Relaxed structures: ZrMo2Se4Te2

In ZrMo2Se4Te2, every Zr atom was replaced by Sn or Hf. Each began in the structure of ZrMo2Se4Te2, and the atoms and the lattice relaxed within its symmetry.

SnMo2Se4Te2 (Cm), relaxed in rVV10:
{"group": "Cm", "cell": {"a": 13.348, "b": 3.49, "c": 10.851, "beta": 115.31}, "sites": [["Mo", "2a", 0.1031, 0, 0.2068], ["Mo", "2a", 0.4595, 0, 0.9053], ["Se", "2a", 0.0245, 0, 0.7751], ["Se", "2a", 0.1632, 0.5, 0.0763], ["Se", "2a", 0.3, 0.5, 0.836], ["Se", "2a", 0.3075, 0, 0.3675], ["Sn", "2a", 0.3019, 0.5, 0.575], ["Te", "2a", 0.0784, 0, 0.4529], ["Te", "2a", 0.4273, 0, 0.1387]]}

HfMo2Se4Te2 (Cm), relaxed in rVV10:
{"group": "Cm", "cell": {"a": 13.73, "b": 3.487, "c": 10.6, "beta": 120.26}, "sites": [["Hf", "2a", 0.2894, 0.5, 0.5558], ["Mo", "2a", 0.1041, 0, 0.21], ["Mo", "2a", 0.455, 0, 0.8981], ["Se", "2a", 0.0099, 0, 0.7602], ["Se", "2a", 0.1649, 0.5, 0.0841], ["Se", "2a", 0.2923, 0.5, 0.8141], ["Se", "2a", 0.3264, 0, 0.3993], ["Te", "2a", 0.0945, 0, 0.4748], ["Te", "2a", 0.4289, 0, 0.1372]]}
